Crystal record: Sc2BiAlO6 (R3)

This crystal was built from Sc2InAlO6 (R3; itself made from In2O3 by substitution) by replacing In by La, then replacing La by Bi.

Structure relaxed by PBE in the program VASP. Also run on that structure: the hybrid PBEsol0 (VASP). Relaxed separately: the machine-learned potential MACE-MPA-0.

Computing times, on virtual CPUs of a shared server
Method | k-points | One run
PBE (VASP) | 6×6×6 | 2.8 min on 1 CPU
PBEsol0 (VASP) | 3×3×3 | 5.1 min on 4 CPUs
MACE-MPA-0 | n/a | under 1 s on 1 CPU
One run is the wall time to compute the 10-atom cell from scratch, at fixed geometry with those k-points, plus any analysis of its bands, orbitals and charges, which differs between methods.

The PBEsol0 k-mesh misses a band edge, which was reached by a step of 0.29 eV along the PBE bands. Spin-orbit coupling is left out of the properties listed below, though the crystal holds Bi. In PBE, the valence edge lies off the points of symmetry and was only roughly located, which at times puts the hole mass 10% or more off.

The crystal is trigonal (R3). Its primitive cell in fractional coordinates:
a, b, c = 5.77, 5.77, 5.77 Å; α, β, γ = 55.73°, 55.73°, 55.73°
O 0.0404 0.7015 0.4938
O 0.7015 0.4938 0.0404
O 0.4938 0.0404 0.7015
O 0.9157 0.2744 0.5847
O 0.5847 0.9157 0.2744
O 0.2744 0.5847 0.9157
Al 0.6535 0.6535 0.6535
Sc 0.8615 0.8615 0.8615
Sc 0.3456 0.3456 0.3456
Bi 0.1288 0.1288 0.1288

Sc has 6 O at 2.06 to 2.25 Å; Al has 6 O at 1.95 to 2.00 Å; Bi has 6 O at 2.27 to 2.61 Å.

Property | Method and value
Band gap (eV) | PBE gives 2.60, PBEsol0 gives 4.30
Formation energy (eV/atom) | PBE gives −2.720, MACE-MPA-0 gives −2.865
Volume per atom (Å³) | PBE gives 12.24, MACE-MPA-0 gives 12.27
Bulk modulus (GPa) | MACE-MPA-0 gives 155
Harmonic-mean electron mass (m_e) | PBE gives 0.900
Harmonic-mean hole mass (m_e) | PBE gives 2.71

In PBE the gap is nearly direct; the valence edge is mainly O p.

At 0 K, MACE-MPA-0 finds no imaginary vibration in a supercell of 80 atoms.